Relaxed structures: RbV2O5

In RbV2O5, every V atom was replaced by Nb or Ta. Each began in the structure of RbV2O5, and the atoms and the lattice relaxed within its symmetry.

RbNb2O5 (Cmmm), unstable to distortion according to a learned potential, relaxed in PBEsol (VASP):
{"group": "Cmmm", "cell": {"a": 4.119, "b": 12.457, "c": 3.922}, "sites": [["Nb", "4i", 0, 0.3404, 0], ["O", "2b", 0, 0.5, 0], ["O", "4i", 0, 0.1685, 0], ["O", "4j", 0, 0.3397, 0.5], ["Rb", "2d", 0, 0, 0.5]]}

RbTa2O5 (Cmmm), unstable to distortion according to a learned potential, relaxed in PBEsol (VASP):
{"group": "Cmmm", "cell": {"a": 4.12, "b": 12.448, "c": 3.931}, "sites": [["O", "2b", 0, 0.5, 0], ["O", "4i", 0, 0.168, 0], ["O", "4j", 0, 0.3394, 0.5], ["Rb", "2d", 0, 0, 0.5], ["Ta", "4i", 0, 0.34, 0]]}

RbTa2O5 (Pmmn), held on the lattice of RbV2O5, relaxed in r2SCAN (VASP):
{"group": "Pmmn", "origin": 2, "cell": {"a": 3.682, "b": 11.063, "c": 6.089}, "sites": [["O", "2b", 0.25, 0.75, 0.947], ["O", "4e", 0.25, 0.0691, 0.0417], ["O", "4e", 0.25, 0.6023, 0.551], ["Rb", "2a", 0.25, 0.25, 0.6642], ["Ta", "4e", 0.25, 0.589, 0.8419]]}

RbTa2O5 (Pmmn), held on the lattice of RbV2O5, relaxed in PBEsol (VASP):
{"group": "Pmmn", "origin": 2, "cell": {"a": 3.663, "b": 11.08, "c": 6.067}, "sites": [["O", "2b", 0.25, 0.75, 0.9488], ["O", "4e", 0.25, 0.0702, 0.0369], ["O", "4e", 0.25, 0.6023, 0.5514], ["Rb", "2a", 0.25, 0.25, 0.6601], ["Ta", "4e", 0.25, 0.5894, 0.8441]]}
